Relaxed structures: C10H8N6

Hydrostatic pressure was applied to C10H8N6. The atoms and the lattice relaxed at each pressure.

C10H8N6 (P21), relaxed in HSE06+D3 (VASP):
{"group": "P2_1", "cell": {"a": 5.498, "b": 8.99, "c": 10.228, "beta": 93.69}, "sites": [["C", "2a", 0.0587, 0.506, 0.6287], ["C", "2a", 0.0821, 0.1211, 0.3308], ["C", "2a", 0.1351, 0.5707, 0.3991], ["C", "2a", 0.202, 0.4935, 0.5141], ["C", "2a", 0.2173, 0.229, 0.0288], ["C", "2a", 0.2756, 0.5604, 0.2916], ["C", "2a", 0.4107, 0.4046, 0.5194], ["C", "2a", 0.4277, 0.2697, 0.9742], ["C", "2a", 0.4498, 0.8947, 0.5883], ["C", "2a", 0.4843, 0.473, 0.2978], ["H", "2a", 0.0256, 0.2498, 0.007], ["H", "2a", 0.0276, 0.1389, 0.6076], ["H", "2a", 0.1315, 0.2288, 0.37], ["H", "2a", 0.2215, 0.6208, 0.2029], ["H", "2a", 0.2886, 0.8256, 0.5831], ["H", "2a", 0.405, 0.9659, 0.7859], ["H", "2a", 0.4509, 0.3376, 0.8895], ["H", "2a", 0.4632, 0.3437, 0.6082], ["N", "2a", 0.054, 0.3956, 0.7202], ["N", "2a", 0.0784, 0.9348, 0.1864], ["N", "2a", 0.1613, 0.0717, 0.2163], ["N", "2a", 0.2989, 0.1451, 0.1322], ["N", "2a", 0.3803, 0.709, 0.954], ["N", "2a", 0.4576, 0.6328, 0.858]]}

C10H8N6 (P21), relaxed in rVV10 (Quantum ESPRESSO):
{"group": "P2_1", "cell": {"a": 5.474, "b": 8.773, "c": 10.09, "beta": 94.39}, "sites": [["C", "2a", 0.0631, 0.504, 0.6267], ["C", "2a", 0.0833, 0.1225, 0.3349], ["C", "2a", 0.1407, 0.569, 0.3929], ["C", "2a", 0.21, 0.4914, 0.512], ["C", "2a", 0.2264, 0.2345, 0.0263], ["C", "2a", 0.2845, 0.559, 0.2846], ["C", "2a", 0.4244, 0.4017, 0.5203], ["C", "2a", 0.4333, 0.8918, 0.5886], ["C", "2a", 0.4402, 0.2741, 0.9712], ["C", "2a", 0.4987, 0.4709, 0.2937], ["H", "2a", 0.0267, 0.1375, 0.6161], ["H", "2a", 0.032, 0.257, 0.003], ["H", "2a", 0.1346, 0.2331, 0.3769], ["H", "2a", 0.2287, 0.6201, 0.1927], ["H", "2a", 0.268, 0.8216, 0.5815], ["H", "2a", 0.3878, 0.9637, 0.7908], ["H", "2a", 0.4636, 0.3426, 0.8835], ["H", "2a", 0.4782, 0.3399, 0.6122], ["N", "2a", 0.0605, 0.3905, 0.7213], ["N", "2a", 0.0771, 0.9305, 0.1844], ["N", "2a", 0.1648, 0.0729, 0.2181], ["N", "2a", 0.3073, 0.1492, 0.1341], ["N", "2a", 0.3644, 0.7114, 0.954], ["N", "2a", 0.4423, 0.634, 0.8543]]}

C10H8N6 (P21), relaxed in r2SCAN+D3(BJ) (our DFT code):
{"group": "P2_1", "cell": {"a": 5.51, "b": 8.688, "c": 10.264, "beta": 93.47}, "sites": [["C", "2a", 0.0618, 0.5049, 0.6318], ["C", "2a", 0.0849, 0.123, 0.3302], ["C", "2a", 0.1325, 0.5688, 0.4018], ["C", "2a", 0.2045, 0.492, 0.5175], ["C", "2a", 0.232, 0.2313, 0.0256], ["C", "2a", 0.2718, 0.5586, 0.2938], ["C", "2a", 0.4175, 0.4039, 0.5231], ["C", "2a", 0.4443, 0.8941, 0.5853], ["C", "2a", 0.4468, 0.2702, 0.9738], ["C", "2a", 0.4844, 0.4717, 0.3001], ["H", "2a", 0.0334, 0.1359, 0.6047], ["H", "2a", 0.0423, 0.253, 0.0008], ["H", "2a", 0.139, 0.2326, 0.3713], ["H", "2a", 0.2139, 0.6187, 0.2049], ["H", "2a", 0.2803, 0.8254, 0.5802], ["H", "2a", 0.4062, 0.9643, 0.7839], ["H", "2a", 0.4735, 0.3438, 0.6124], ["H", "2a", 0.476, 0.3366, 0.8878], ["N", "2a", 0.0639, 0.3931, 0.7258], ["N", "2a", 0.0707, 0.9335, 0.1812], ["N", "2a", 0.1608, 0.074, 0.2145], ["N", "2a", 0.3058, 0.1487, 0.1328], ["N", "2a", 0.3657, 0.7097, 0.9497], ["N", "2a", 0.4492, 0.6347, 0.8528]]}

C10H8N6 (P21), relaxed in LDA (our DFT code):
{"group": "P2_1", "cell": {"a": 5.325, "b": 8.516, "c": 10.17, "beta": 93.24}, "sites": [["C", "2a", 0.0637, 0.5042, 0.6281], ["C", "2a", 0.0885, 0.1236, 0.332], ["C", "2a", 0.1384, 0.5734, 0.3977], ["C", "2a", 0.2088, 0.4917, 0.5126], ["C", "2a", 0.2192, 0.2328, 0.0255], ["C", "2a", 0.281, 0.5622, 0.2885], ["C", "2a", 0.4239, 0.398, 0.5163], ["C", "2a", 0.4349, 0.8869, 0.5934], ["C", "2a", 0.4353, 0.2753, 0.9682], ["C", "2a", 0.4948, 0.4689, 0.2925], ["H", "2a", 0.0167, 0.2519, 0.0051], ["H", "2a", 0.0311, 0.1468, 0.6081], ["H", "2a", 0.1488, 0.2365, 0.3738], ["H", "2a", 0.224, 0.6277, 0.1989], ["H", "2a", 0.2677, 0.812, 0.5901], ["H", "2a", 0.3924, 0.9599, 0.794], ["H", "2a", 0.4556, 0.3454, 0.8799], ["H", "2a", 0.4787, 0.3327, 0.6064], ["N", "2a", 0.0682, 0.3906, 0.722], ["N", "2a", 0.0693, 0.9305, 0.1836], ["N", "2a", 0.1642, 0.0721, 0.2156], ["N", "2a", 0.306, 0.1483, 0.1304], ["N", "2a", 0.366, 0.7148, 0.9599], ["N", "2a", 0.4425, 0.6366, 0.861]]}

C10H8N6 (P21), at 0.5 GPa, relaxed in HSE06+D3 (VASP):
{"group": "P2_1", "cell": {"a": 5.461, "b": 8.781, "c": 10.129, "beta": 93.87}, "sites": [["C", "2a", 0.0612, 0.5055, 0.6275], ["C", "2a", 0.0839, 0.1223, 0.3328], ["C", "2a", 0.1352, 0.5695, 0.3952], ["C", "2a", 0.206, 0.4931, 0.5124], ["C", "2a", 0.2208, 0.2299, 0.0268], ["C", "2a", 0.2766, 0.5594, 0.287], ["C", "2a", 0.4192, 0.4049, 0.519], ["C", "2a", 0.433, 0.27, 0.9717], ["C", "2a", 0.4405, 0.8954, 0.5896], ["C", "2a", 0.4903, 0.4733, 0.2945], ["H", "2a", 0.0279, 0.2512, 0.0043], ["H", "2a", 0.031, 0.1369, 0.6124], ["H", "2a", 0.1363, 0.2318, 0.3732], ["H", "2a", 0.2194, 0.6192, 0.1967], ["H", "2a", 0.276, 0.8267, 0.5835], ["H", "2a", 0.3979, 0.9667, 0.7896], ["H", "2a", 0.4566, 0.3374, 0.885], ["H", "2a", 0.4741, 0.3441, 0.6092], ["N", "2a", 0.0595, 0.3933, 0.7206], ["N", "2a", 0.0753, 0.9328, 0.1858], ["N", "2a", 0.1625, 0.0717, 0.2172], ["N", "2a", 0.3022, 0.1459, 0.1326], ["N", "2a", 0.3742, 0.7088, 0.9543], ["N", "2a", 0.4527, 0.6329, 0.8566]]}

C10H8N6 (P21), at 0.5 GPa, relaxed in rVV10 (Quantum ESPRESSO):
{"group": "P2_1", "cell": {"a": 5.45, "b": 8.573, "c": 10.042, "beta": 94.26}, "sites": [["C", "2a", 0.0655, 0.5039, 0.6265], ["C", "2a", 0.0862, 0.1234, 0.3361], ["C", "2a", 0.1388, 0.5679, 0.3907], ["C", "2a", 0.213, 0.4918, 0.5112], ["C", "2a", 0.2326, 0.2332, 0.0237], ["C", "2a", 0.2822, 0.5582, 0.2813], ["C", "2a", 0.4259, 0.8946, 0.5899], ["C", "2a", 0.432, 0.4038, 0.5199], ["C", "2a", 0.4486, 0.272, 0.9686], ["C", "2a", 0.4985, 0.9725, 0.709], ["H", "2a", 0.0323, 0.1348, 0.6185], ["H", "2a", 0.0379, 0.2557, 0.999], ["H", "2a", 0.1418, 0.2352, 0.3794], ["H", "2a", 0.2222, 0.6179, 0.1883], ["H", "2a", 0.2569, 0.8258, 0.5826], ["H", "2a", 0.3847, 0.9659, 0.7942], ["H", "2a", 0.4737, 0.3389, 0.879], ["H", "2a", 0.4892, 0.3426, 0.6128], ["N", "2a", 0.0672, 0.389, 0.7226], ["N", "2a", 0.0728, 0.9289, 0.1831], ["N", "2a", 0.1663, 0.0728, 0.2182], ["N", "2a", 0.3116, 0.1493, 0.1341], ["N", "2a", 0.3567, 0.7104, 0.9538], ["N", "2a", 0.4371, 0.6342, 0.8525]]}

C10H8N6 (P21), at 0.5 GPa, relaxed in r2SCAN+D3(BJ) (our DFT code):
{"group": "P2_1", "cell": {"a": 5.472, "b": 8.525, "c": 10.137, "beta": 93.71}, "sites": [["C", "2a", 0.0632, 0.5047, 0.6306], ["C", "2a", 0.087, 0.1242, 0.3322], ["C", "2a", 0.133, 0.5677, 0.3976], ["C", "2a", 0.2079, 0.4921, 0.5157], ["C", "2a", 0.2358, 0.2316, 0.0232], ["C", "2a", 0.2735, 0.5576, 0.2887], ["C", "2a", 0.4251, 0.4049, 0.5229], ["C", "2a", 0.4356, 0.8953, 0.5864], ["C", "2a", 0.4521, 0.2698, 0.9706], ["C", "2a", 0.4904, 0.4721, 0.2966], ["H", "2a", 0.0362, 0.1338, 0.61], ["H", "2a", 0.0447, 0.2537, 0.9977], ["H", "2a", 0.143, 0.2353, 0.3743], ["H", "2a", 0.2131, 0.6166, 0.1978], ["H", "2a", 0.2685, 0.8273, 0.5803], ["H", "2a", 0.3989, 0.9648, 0.788], ["H", "2a", 0.4812, 0.3354, 0.8825], ["H", "2a", 0.4831, 0.3453, 0.614], ["N", "2a", 0.0666, 0.3913, 0.726], ["N", "2a", 0.0707, 0.9318, 0.1808], ["N", "2a", 0.1637, 0.074, 0.2153], ["N", "2a", 0.3101, 0.1494, 0.1328], ["N", "2a", 0.3592, 0.7092, 0.951], ["N", "2a", 0.4433, 0.6348, 0.852]]}

C10H8N6 (P21), at 0.5 GPa, relaxed in LDA (our DFT code):
{"group": "P2_1", "cell": {"a": 5.303, "b": 8.311, "c": 10.103, "beta": 93.3}, "sites": [["C", "2a", 0.0654, 0.5041, 0.6278], ["C", "2a", 0.0923, 0.1245, 0.3335], ["C", "2a", 0.1362, 0.572, 0.3952], ["C", "2a", 0.212, 0.4923, 0.512], ["C", "2a", 0.2254, 0.2311, 0.0227], ["C", "2a", 0.2793, 0.5615, 0.2852], ["C", "2a", 0.4255, 0.8905, 0.5934], ["C", "2a", 0.4327, 0.4008, 0.517], ["C", "2a", 0.4432, 0.2727, 0.9652], ["C", "2a", 0.4992, 0.4708, 0.2907], ["H", "2a", 0.0223, 0.2503, 0.0013], ["H", "2a", 0.038, 0.1434, 0.6115], ["H", "2a", 0.1564, 0.2389, 0.3764], ["H", "2a", 0.2181, 0.6254, 0.1941], ["H", "2a", 0.2536, 0.8175, 0.5891], ["H", "2a", 0.387, 0.9626, 0.7962], ["H", "2a", 0.4643, 0.341, 0.8746], ["H", "2a", 0.491, 0.3363, 0.6084], ["N", "2a", 0.0664, 0.9284, 0.1827], ["N", "2a", 0.074, 0.3888, 0.7231], ["N", "2a", 0.1671, 0.0717, 0.2162], ["N", "2a", 0.3114, 0.1482, 0.1305], ["N", "2a", 0.3582, 0.7134, 0.9601], ["N", "2a", 0.4363, 0.6366, 0.8592]]}

C10H8N6 (P21), at 1 GPa, relaxed in HSE06+D3 (VASP):
{"group": "P2_1", "cell": {"a": 5.427, "b": 8.641, "c": 10.03, "beta": 94.11}, "sites": [["C", "2a", 0.0625, 0.5056, 0.6264], ["C", "2a", 0.0853, 0.1236, 0.3344], ["C", "2a", 0.1352, 0.5684, 0.3916], ["C", "2a", 0.2087, 0.4931, 0.5108], ["C", "2a", 0.2234, 0.231, 0.0251], ["C", "2a", 0.2774, 0.558, 0.2827], ["C", "2a", 0.4251, 0.4054, 0.5188], ["C", "2a", 0.4337, 0.8956, 0.5905], ["C", "2a", 0.4368, 0.2704, 0.9694], ["C", "2a", 0.4946, 0.4728, 0.2916], ["H", "2a", 0.0293, 0.2527, 0.0022], ["H", "2a", 0.0337, 0.1352, 0.6171], ["H", "2a", 0.1393, 0.2345, 0.3756], ["H", "2a", 0.218, 0.6167, 0.1906], ["H", "2a", 0.2668, 0.8272, 0.5836], ["H", "2a", 0.3927, 0.9661, 0.793], ["H", "2a", 0.4604, 0.3375, 0.8811], ["H", "2a", 0.4815, 0.3448, 0.6104], ["N", "2a", 0.0619, 0.3919, 0.7206], ["N", "2a", 0.0749, 0.9315, 0.1856], ["N", "2a", 0.1643, 0.0721, 0.218], ["N", "2a", 0.3053, 0.1469, 0.1329], ["N", "2a", 0.3693, 0.7089, 0.9551], ["N", "2a", 0.4482, 0.6331, 0.8558]]}

C10H8N6 (P21), at 1 GPa, relaxed in rVV10 (Quantum ESPRESSO):
{"group": "P2_1", "cell": {"a": 5.425, "b": 8.448, "c": 9.989, "beta": 94.3}, "sites": [["C", "2a", 0.0667, 0.5038, 0.6261], ["C", "2a", 0.088, 0.1242, 0.3372], ["C", "2a", 0.1382, 0.567, 0.3888], ["C", "2a", 0.2153, 0.4919, 0.5105], ["C", "2a", 0.235, 0.2333, 0.0223], ["C", "2a", 0.2817, 0.5573, 0.2787], ["C", "2a", 0.4206, 0.8954, 0.5907], ["C", "2a", 0.437, 0.4046, 0.5198], ["C", "2a", 0.452, 0.272, 0.9669], ["C", "2a", 0.4958, 0.9727, 0.711], ["H", "2a", 0.0354, 0.133, 0.6208], ["H", "2a", 0.0393, 0.2558, 0.9974], ["H", "2a", 0.1455, 0.237, 0.3813], ["H", "2a", 0.2192, 0.6159, 0.1847], ["H", "2a", 0.2495, 0.8271, 0.5831], ["H", "2a", 0.3816, 0.9664, 0.7965], ["H", "2a", 0.477, 0.3382, 0.876], ["H", "2a", 0.4959, 0.3435, 0.6134], ["N", "2a", 0.0703, 0.3878, 0.7231], ["N", "2a", 0.0715, 0.9277, 0.1826], ["N", "2a", 0.1679, 0.0728, 0.2187], ["N", "2a", 0.3144, 0.1499, 0.1342], ["N", "2a", 0.3525, 0.7107, 0.9543], ["N", "2a", 0.4333, 0.6348, 0.8519]]}

C10H8N6 (P21), at 1 GPa, relaxed in r2SCAN+D3(BJ) (our DFT code):
{"group": "P2_1", "cell": {"a": 5.441, "b": 8.383, "c": 10.064, "beta": 93.85}, "sites": [["C", "2a", 0.0641, 0.5045, 0.6301], ["C", "2a", 0.0894, 0.125, 0.3334], ["C", "2a", 0.1323, 0.567, 0.3953], ["C", "2a", 0.2102, 0.4923, 0.5149], ["C", "2a", 0.2394, 0.2313, 0.0212], ["C", "2a", 0.2731, 0.5569, 0.2857], ["C", "2a", 0.4296, 0.8964, 0.5871], ["C", "2a", 0.4305, 0.4058, 0.5229], ["C", "2a", 0.4569, 0.2693, 0.9684], ["C", "2a", 0.4937, 0.4726, 0.2945], ["H", "2a", 0.0396, 0.1322, 0.6128], ["H", "2a", 0.0472, 0.2533, 0.9951], ["H", "2a", 0.1477, 0.2372, 0.3765], ["H", "2a", 0.2103, 0.615, 0.1936], ["H", "2a", 0.26, 0.8291, 0.5804], ["H", "2a", 0.3949, 0.9658, 0.7905], ["H", "2a", 0.4863, 0.3342, 0.8789], ["H", "2a", 0.4902, 0.3461, 0.615], ["N", "2a", 0.0695, 0.9305, 0.18], ["N", "2a", 0.0698, 0.3899, 0.7267], ["N", "2a", 0.1659, 0.074, 0.2157], ["N", "2a", 0.3138, 0.1499, 0.1328], ["N", "2a", 0.3535, 0.7094, 0.9514], ["N", "2a", 0.4384, 0.6354, 0.851]]}

C10H8N6 (P21), at 1 GPa, relaxed in LDA (our DFT code):
{"group": "P2_1", "cell": {"a": 5.284, "b": 8.17, "c": 10.043, "beta": 93.42}, "sites": [["C", "2a", 0.0662, 0.504, 0.6278], ["C", "2a", 0.095, 0.1253, 0.3344], ["C", "2a", 0.1347, 0.5708, 0.3935], ["C", "2a", 0.2139, 0.4925, 0.5118], ["C", "2a", 0.23, 0.2306, 0.0209], ["C", "2a", 0.278, 0.5605, 0.283], ["C", "2a", 0.4197, 0.8923, 0.5931], ["C", "2a", 0.4382, 0.4022, 0.5178], ["C", "2a", 0.4491, 0.2717, 0.9632], ["C", "2a", 0.4981, 0.9716, 0.7105], ["H", "2a", 0.0263, 0.2499, 0.9987], ["H", "2a", 0.0425, 0.1408, 0.6138], ["H", "2a", 0.1613, 0.2408, 0.3784], ["H", "2a", 0.2138, 0.6231, 0.1906], ["H", "2a", 0.2449, 0.8205, 0.5883], ["H", "2a", 0.3837, 0.964, 0.7978], ["H", "2a", 0.4707, 0.3388, 0.8711], ["H", "2a", 0.4988, 0.3382, 0.6103], ["N", "2a", 0.0655, 0.9271, 0.1818], ["N", "2a", 0.0769, 0.3875, 0.7242], ["N", "2a", 0.1695, 0.0717, 0.2165], ["N", "2a", 0.3155, 0.1487, 0.1307], ["N", "2a", 0.3521, 0.7132, 0.96], ["N", "2a", 0.4313, 0.6371, 0.8578]]}

C10H8N6 (P21), at 1.5 GPa, relaxed in HSE06+D3 (VASP):
{"group": "P2_1", "cell": {"a": 5.402, "b": 8.531, "c": 9.943, "beta": 94.36}, "sites": [["C", "2a", 0.0632, 0.5056, 0.6258], ["C", "2a", 0.0868, 0.1246, 0.3357], ["C", "2a", 0.1351, 0.5673, 0.3889], ["C", "2a", 0.2106, 0.4931, 0.5098], ["C", "2a", 0.2264, 0.2319, 0.0238], ["C", "2a", 0.2779, 0.5567, 0.2793], ["C", "2a", 0.4286, 0.8959, 0.5908], ["C", "2a", 0.4295, 0.4057, 0.5191], ["C", "2a", 0.4409, 0.2708, 0.9677], ["C", "2a", 0.4981, 0.4725, 0.2897], ["H", "2a", 0.0314, 0.2541, 0.0004], ["H", "2a", 0.036, 0.1335, 0.6207], ["H", "2a", 0.142, 0.2366, 0.3777], ["H", "2a", 0.2168, 0.6144, 0.1858], ["H", "2a", 0.2598, 0.8277, 0.583], ["H", "2a", 0.3885, 0.9658, 0.7953], ["H", "2a", 0.4645, 0.3376, 0.8782], ["H", "2a", 0.4871, 0.3453, 0.612], ["N", "2a", 0.0633, 0.3907, 0.7209], ["N", "2a", 0.0751, 0.9306, 0.1852], ["N", "2a", 0.1663, 0.0724, 0.2185], ["N", "2a", 0.3085, 0.1477, 0.1331], ["N", "2a", 0.3645, 0.7089, 0.9553], ["N", "2a", 0.4441, 0.6333, 0.8548]]}

C10H8N6 (P21), at 1.5 GPa, relaxed in rVV10 (Quantum ESPRESSO):
{"group": "P2_1", "cell": {"a": 5.402, "b": 8.335, "c": 9.953, "beta": 94.34}, "sites": [["C", "2a", 0.0675, 0.5037, 0.6259], ["C", "2a", 0.0901, 0.1247, 0.338], ["C", "2a", 0.1374, 0.5663, 0.3877], ["C", "2a", 0.2169, 0.4921, 0.5102], ["C", "2a", 0.2375, 0.2331, 0.0211], ["C", "2a", 0.281, 0.5567, 0.277], ["C", "2a", 0.4163, 0.8962, 0.5911], ["C", "2a", 0.4411, 0.4052, 0.5199], ["C", "2a", 0.4555, 0.2718, 0.9655], ["C", "2a", 0.4936, 0.9732, 0.7121], ["H", "2a", 0.0383, 0.1316, 0.6223], ["H", "2a", 0.0409, 0.2554, 0.9959], ["H", "2a", 0.15, 0.2381, 0.383], ["H", "2a", 0.2164, 0.6145, 0.1823], ["H", "2a", 0.2433, 0.8284, 0.5833], ["H", "2a", 0.3788, 0.9672, 0.7979], ["H", "2a", 0.4805, 0.3374, 0.8735], ["H", "2a", 0.4986, 0.8442, 0.3859], ["N", "2a", 0.0701, 0.9267, 0.1819], ["N", "2a", 0.0733, 0.3868, 0.7238], ["N", "2a", 0.1695, 0.0727, 0.219], ["N", "2a", 0.3172, 0.1503, 0.1343], ["N", "2a", 0.3483, 0.7111, 0.9545], ["N", "2a", 0.4296, 0.6354, 0.8511]]}

C10H8N6 (P21), at 1.5 GPa, relaxed in r2SCAN+D3(BJ) (our DFT code):
{"group": "P2_1", "cell": {"a": 5.416, "b": 8.269, "c": 10.006, "beta": 93.98}, "sites": [["C", "2a", 0.0646, 0.5042, 0.6299], ["C", "2a", 0.0917, 0.1255, 0.3343], ["C", "2a", 0.1317, 0.5663, 0.3937], ["C", "2a", 0.2117, 0.4922, 0.5144], ["C", "2a", 0.2421, 0.2312, 0.0197], ["C", "2a", 0.273, 0.5564, 0.2836], ["C", "2a", 0.4251, 0.897, 0.5873], ["C", "2a", 0.4345, 0.4061, 0.5232], ["C", "2a", 0.4608, 0.2693, 0.9667], ["C", "2a", 0.4965, 0.473, 0.2933], ["H", "2a", 0.0423, 0.1309, 0.6148], ["H", "2a", 0.049, 0.253, 0.9931], ["H", "2a", 0.1517, 0.2386, 0.3784], ["H", "2a", 0.2084, 0.6137, 0.1906], ["H", "2a", 0.2536, 0.83, 0.5802], ["H", "2a", 0.3914, 0.9665, 0.792], ["H", "2a", 0.49, 0.3334, 0.876], ["H", "2a", 0.4953, 0.3464, 0.616], ["N", "2a", 0.069, 0.9295, 0.1793], ["N", "2a", 0.0719, 0.3887, 0.7275], ["N", "2a", 0.168, 0.074, 0.216], ["N", "2a", 0.317, 0.1505, 0.1328], ["N", "2a", 0.3488, 0.7099, 0.9516], ["N", "2a", 0.4342, 0.6363, 0.8502]]}

C10H8N6 (P21), at 1.5 GPa, relaxed in LDA (our DFT code):
{"group": "P2_1", "cell": {"a": 5.268, "b": 8.052, "c": 9.995, "beta": 93.49}, "sites": [["C", "2a", 0.0671, 0.5039, 0.6277], ["C", "2a", 0.0973, 0.1258, 0.3354], ["C", "2a", 0.1337, 0.57, 0.3921], ["C", "2a", 0.2157, 0.4928, 0.5115], ["C", "2a", 0.2335, 0.23, 0.0194], ["C", "2a", 0.2769, 0.5597, 0.281], ["C", "2a", 0.415, 0.8939, 0.5934], ["C", "2a", 0.4427, 0.4035, 0.5181], ["C", "2a", 0.4535, 0.2709, 0.9617], ["C", "2a", 0.496, 0.9724, 0.7118], ["H", "2a", 0.0291, 0.2492, 0.9968], ["H", "2a", 0.0459, 0.1389, 0.6156], ["H", "2a", 0.1659, 0.2421, 0.3803], ["H", "2a", 0.2103, 0.6213, 0.1876], ["H", "2a", 0.2379, 0.8229, 0.5881], ["H", "2a", 0.3811, 0.9652, 0.7994], ["H", "2a", 0.4752, 0.3369, 0.8682], ["H", "2a", 0.495, 0.8397, 0.3887], ["N", "2a", 0.0642, 0.9261, 0.181], ["N", "2a", 0.0801, 0.3865, 0.7251], ["N", "2a", 0.1714, 0.0715, 0.2168], ["N", "2a", 0.3188, 0.1489, 0.1308], ["N", "2a", 0.3474, 0.7131, 0.9601], ["N", "2a", 0.4274, 0.6376, 0.8568]]}
